Relaxed structures: InGaAl2P4

In InGaAl2P4, one Al atom in 16 was replaced by Zn, Ge or Sn. All runs used one cell of 64 atoms, in which the atoms and the lattice relaxed.

InGaAl2P4 (I-42m), relaxed in r2SCAN+D3(BJ)-ATM (our DFT code):
{"group": "I-42m", "cell": {"a": 5.567, "c": 11.055}, "sites": [["Al", "4d", 0, 0.5, 0.25], ["Ga", "2a", 0, 0, 0], ["In", "2b", 0, 0, 0.5], ["P", "8i", 0.2362, 0.2362, 0.8694]]}

Zn substituting for Al in InGaAl2P4 (I-42m), 1 in 16, relaxed in r2SCAN (our DFT code):
{"group": "I-4", "cell": {"a": 11.158, "c": 22.223}, "sites": [["Al", "2b", 0, 0, 0.5], ["Al", "2c", 0, 0.5, 0.25], ["Al", "2d", 0, 0.5, 0.75], ["Al", "4e", 0, 0, 0.2497], ["Al", "4f", 0, 0.5, 0.0001], ["Al", "8g", 0.2491, 0.7506, 0.9994], ["Al", "8g", 0.2495, 0.7504, 0.2499], ["Ga", "8g", 0.0002, 0.2502, 0.375], ["Ga", "8g", 0.002, 0.7507, 0.8755], ["In", "8g", 0.0003, 0.7497, 0.6248], ["In", "8g", 0.0018, 0.2487, 0.1243], ["P", "8g", 0.1178, 0.8679, 0.9406], ["P", "8g", 0.1178, 0.8683, 0.4402], ["P", "8g", 0.1179, 0.1318, 0.8102], ["P", "8g", 0.1179, 0.3677, 0.9404], ["P", "8g", 0.1179, 0.6319, 0.3096], ["P", "8g", 0.1183, 0.1319, 0.3097], ["P", "8g", 0.1184, 0.6314, 0.8095], ["P", "8g", 0.1185, 0.3683, 0.4402], ["Zn", "2a", 0, 0, 0]]}

Zn substituting for Al in InGaAl2P4 (I-42m), 1 in 16, relaxed in PBEsol (our DFT code):
{"group": "I-4", "cell": {"a": 11.123, "c": 22.173}, "sites": [["Al", "2b", 0, 0, 0.5], ["Al", "2c", 0, 0.5, 0.25], ["Al", "2d", 0, 0.5, 0.75], ["Al", "4e", 0, 0, 0.2497], ["Al", "4f", 0, 0.5, 0.0001], ["Al", "8g", 0.2489, 0.7509, 0.9994], ["Al", "8g", 0.2495, 0.7504, 0.25], ["Ga", "8g", 0.0002, 0.2502, 0.375], ["Ga", "8g", 0.0022, 0.7509, 0.8755], ["In", "8g", 0.0003, 0.7496, 0.6248], ["In", "8g", 0.002, 0.2488, 0.1243], ["P", "8g", 0.1172, 0.8689, 0.9407], ["P", "8g", 0.1179, 0.3676, 0.9403], ["P", "8g", 0.1179, 0.6319, 0.3097], ["P", "8g", 0.118, 0.1317, 0.8103], ["P", "8g", 0.118, 0.8683, 0.4401], ["P", "8g", 0.1184, 0.1318, 0.3098], ["P", "8g", 0.1184, 0.6315, 0.8097], ["P", "8g", 0.1187, 0.3684, 0.4401], ["Zn", "2a", 0, 0, 0]]}

Zn substituting for Al in InGaAl2P4 (I-42m), 1 in 16, relaxed in r2SCAN+D3(BJ)-ATM (our DFT code):
{"group": "I-4", "cell": {"a": 11.119, "c": 22.147}, "sites": [["Al", "2a", 0, 0, 0], ["Al", "2b", 0, 0, 0.5], ["Al", "2d", 0, 0.5, 0.75], ["Al", "4e", 0, 0, 0.2501], ["Al", "4f", 0, 0.5, 0.0003], ["Al", "8g", 0.2491, 0.2507, 0.2494], ["Al", "8g", 0.2495, 0.2504, 0.4999], ["Ga", "8g", 0.0002, 0.7502, 0.625], ["Ga", "8g", 0.002, 0.2507, 0.1255], ["In", "8g", 0.0002, 0.2497, 0.8748], ["In", "8g", 0.0018, 0.7487, 0.3743], ["P", "8g", 0.1177, 0.368, 0.1906], ["P", "8g", 0.1178, 0.3683, 0.6902], ["P", "8g", 0.1179, 0.8677, 0.1904], ["P", "8g", 0.1179, 0.6318, 0.0602], ["P", "8g", 0.1179, 0.1319, 0.5596], ["P", "8g", 0.1183, 0.6319, 0.5597], ["P", "8g", 0.1184, 0.1315, 0.0595], ["P", "8g", 0.1185, 0.8683, 0.6902], ["Zn", "2c", 0, 0.5, 0.25]]}

Ge substituting for Al in InGaAl2P4 (I-42m), 1 in 16, relaxed in r2SCAN (our DFT code):
{"group": "I-4", "cell": {"a": 11.19, "c": 22.178}, "sites": [["Al", "2b", 0, 0, 0.5], ["Al", "2c", 0, 0.5, 0.25], ["Al", "2d", 0, 0.5, 0.75], ["Al", "4e", 0, 0, 0.25], ["Al", "4f", 0, 0.5, 0], ["Al", "8g", 0.2486, 0.2487, 0.4999], ["Al", "8g", 0.25, 0.75, 0.75], ["Ga", "8g", 0.0003, 0.2509, 0.8747], ["Ga", "8g", 0.0003, 0.7503, 0.3749], ["Ge", "2a", 0, 0, 0], ["In", "8g", 0, 0.7501, 0.625], ["In", "8g", 0.0007, 0.7492, 0.1252], ["P", "8g", 0.1176, 0.8688, 0.4401], ["P", "8g", 0.1178, 0.3679, 0.4403], ["P", "8g", 0.118, 0.6319, 0.3096], ["P", "8g", 0.118, 0.1319, 0.8097], ["P", "8g", 0.1181, 0.3681, 0.9404], ["P", "8g", 0.1182, 0.1319, 0.3096], ["P", "8g", 0.1184, 0.6314, 0.8096], ["P", "8g", 0.1215, 0.8649, 0.9393]]}

Ge substituting for Al in InGaAl2P4 (I-42m), 1 in 16, relaxed in PBEsol (our DFT code):
{"group": "I-4", "cell": {"a": 11.132, "c": 22.164}, "sites": [["Al", "2b", 0, 0, 0.5], ["Al", "2c", 0, 0.5, 0.25], ["Al", "2d", 0, 0.5, 0.75], ["Al", "4e", 0, 0, 0.2504], ["Al", "4f", 0, 0.5, 0.5], ["Al", "8g", 0.2494, 0.2494, 0.4994], ["Al", "8g", 0.2495, 0.7504, 0.7502], ["Ga", "8g", 0.0004, 0.7503, 0.375], ["Ga", "8g", 0.0016, 0.2502, 0.8747], ["Ge", "2a", 0, 0, 0], ["In", "8g", 0.0001, 0.25, 0.6251], ["In", "8g", 0.0017, 0.7489, 0.1256], ["P", "8g", 0.1177, 0.3681, 0.4402], ["P", "8g", 0.118, 0.6321, 0.81], ["P", "8g", 0.1182, 0.3683, 0.9402], ["P", "8g", 0.1182, 0.1318, 0.3099], ["P", "8g", 0.1182, 0.6318, 0.3099], ["P", "8g", 0.1184, 0.1318, 0.8094], ["P", "8g", 0.1187, 0.8682, 0.4402], ["P", "8g", 0.1191, 0.8682, 0.9397]]}

Ge substituting for Al in InGaAl2P4 (I-42m), 1 in 16, relaxed in r2SCAN+D3(BJ)-ATM (our DFT code):
{"group": "I-4", "cell": {"a": 11.153, "c": 22.089}, "sites": [["Al", "2b", 0, 0, 0.5], ["Al", "2c", 0, 0.5, 0.25], ["Al", "2d", 0, 0.5, 0.75], ["Al", "4e", 0, 0, 0.2501], ["Al", "4f", 0, 0.5, 0.5], ["Al", "8g", 0.2486, 0.2487, 0.4998], ["Al", "8g", 0.2499, 0.75, 0.7501], ["Ga", "8g", 0.0003, 0.7503, 0.3749], ["Ga", "8g", 0.0004, 0.2508, 0.8748], ["Ge", "2a", 0, 0, 0], ["In", "8g", 0, 0.7501, 0.625], ["In", "8g", 0.0007, 0.7492, 0.1252], ["P", "8g", 0.1176, 0.8688, 0.4401], ["P", "8g", 0.1177, 0.3678, 0.4403], ["P", "8g", 0.118, 0.1319, 0.8097], ["P", "8g", 0.118, 0.6319, 0.3096], ["P", "8g", 0.1181, 0.368, 0.9404], ["P", "8g", 0.1182, 0.1319, 0.3096], ["P", "8g", 0.1183, 0.6315, 0.8096], ["P", "8g", 0.1214, 0.865, 0.9394]]}

Ge substituting for Al in InGaAl2P4 (I-42m), 1 in 16, relaxed in HSE06 (VASP):
{"group": "I-4", "cell": {"a": 11.177, "c": 22.176}, "sites": [["Al", "2b", 0, 0, 0.5], ["Al", "2c", 0, 0.5, 0.25], ["Al", "2d", 0, 0.5, 0.75], ["Al", "4e", 0, 0, 0.2501], ["Al", "4f", 0, 0.5, 0], ["Al", "8g", 0.2486, 0.2487, 0.4999], ["Al", "8g", 0.25, 0.75, 0.7501], ["Ga", "8g", 0.0003, 0.7503, 0.3749], ["Ga", "8g", 0.0003, 0.2508, 0.8747], ["Ge", "2a", 0, 0, 0], ["In", "8g", 0, 0.2499, 0.625], ["In", "8g", 0.0007, 0.7491, 0.1252], ["P", "8g", 0.1179, 0.8691, 0.4401], ["P", "8g", 0.1181, 0.3682, 0.4403], ["P", "8g", 0.1182, 0.6317, 0.3096], ["P", "8g", 0.1183, 0.1316, 0.8097], ["P", "8g", 0.1184, 0.3684, 0.9404], ["P", "8g", 0.1185, 0.1316, 0.3096], ["P", "8g", 0.1186, 0.6312, 0.8096], ["P", "8g", 0.1216, 0.8655, 0.9394]]}

Sn substituting for Al in InGaAl2P4 (I-42m), 1 in 16, relaxed in r2SCAN (our DFT code):
{"group": "I-4", "cell": {"a": 11.179, "c": 22.279}, "sites": [["Al", "2b", 0, 0, 0.5], ["Al", "2c", 0, 0.5, 0.25], ["Al", "2d", 0, 0.5, 0.75], ["Al", "4e", 0, 0, 0.2504], ["Al", "4f", 0, 0.5, 0.5001], ["Al", "8g", 0.2472, 0.7527, 0.5009], ["Al", "8g", 0.2496, 0.7503, 0.75], ["Ga", "8g", 0, 0.2495, 0.3749], ["Ga", "8g", 0.002, 0.2528, 0.8735], ["In", "8g", 0.0001, 0.7503, 0.6251], ["In", "8g", 0.0025, 0.7463, 0.1269], ["P", "8g", 0.1171, 0.6327, 0.3092], ["P", "8g", 0.1175, 0.8689, 0.4402], ["P", "8g", 0.1176, 0.368, 0.4404], ["P", "8g", 0.118, 0.1319, 0.8092], ["P", "8g", 0.1181, 0.3683, 0.9403], ["P", "8g", 0.1183, 0.1319, 0.3097], ["P", "8g", 0.1187, 0.631, 0.8093], ["P", "8g", 0.1254, 0.8619, 0.9366], ["Sn", "2a", 0, 0, 0]]}

Sn substituting for Al in InGaAl2P4 (I-42m), 1 in 16, relaxed in PBEsol (our DFT code):
{"group": "I-4", "cell": {"a": 11.149, "c": 22.219}, "sites": [["Al", "2b", 0, 0, 0.5], ["Al", "2c", 0, 0.5, 0.25], ["Al", "2d", 0, 0.5, 0.75], ["Al", "4e", 0, 0, 0.2505], ["Al", "4f", 0, 0.5, 0.5001], ["Al", "8g", 0.2472, 0.7527, 0.5009], ["Al", "8g", 0.2496, 0.7503, 0.7501], ["Ga", "8g", 0, 0.2495, 0.3749], ["Ga", "8g", 0.002, 0.2527, 0.8734], ["In", "8g", 0.0001, 0.7502, 0.625], ["In", "8g", 0.0024, 0.7464, 0.127], ["P", "8g", 0.117, 0.6327, 0.3093], ["P", "8g", 0.1175, 0.869, 0.44], ["P", "8g", 0.1175, 0.3681, 0.4402], ["P", "8g", 0.118, 0.3683, 0.9402], ["P", "8g", 0.1181, 0.1318, 0.8093], ["P", "8g", 0.1184, 0.1318, 0.3098], ["P", "8g", 0.1188, 0.6308, 0.8095], ["P", "8g", 0.1258, 0.8617, 0.9363], ["Sn", "2a", 0, 0, 0]]}

Sn substituting for Al in InGaAl2P4 (I-42m), 1 in 16, relaxed in r2SCAN+D3(BJ)-ATM (our DFT code):
{"group": "I-4", "cell": {"a": 11.142, "c": 22.195}, "sites": [["Al", "2b", 0, 0, 0.5], ["Al", "2c", 0, 0.5, 0.25], ["Al", "2d", 0, 0.5, 0.75], ["Al", "4e", 0, 0, 0.2505], ["Al", "4f", 0, 0.5, 0.5001], ["Al", "8g", 0.2472, 0.7526, 0.501], ["Al", "8g", 0.2496, 0.7503, 0.75], ["Ga", "8g", 0, 0.2495, 0.375], ["Ga", "8g", 0.0021, 0.2528, 0.8735], ["In", "8g", 0.0001, 0.7503, 0.6251], ["In", "8g", 0.0026, 0.7463, 0.127], ["P", "8g", 0.117, 0.6328, 0.3092], ["P", "8g", 0.1175, 0.368, 0.4404], ["P", "8g", 0.1175, 0.8689, 0.4402], ["P", "8g", 0.118, 0.1319, 0.8092], ["P", "8g", 0.118, 0.3683, 0.9403], ["P", "8g", 0.1182, 0.1319, 0.3097], ["P", "8g", 0.1187, 0.631, 0.8093], ["P", "8g", 0.1254, 0.862, 0.9366], ["Sn", "2a", 0, 0, 0]]}
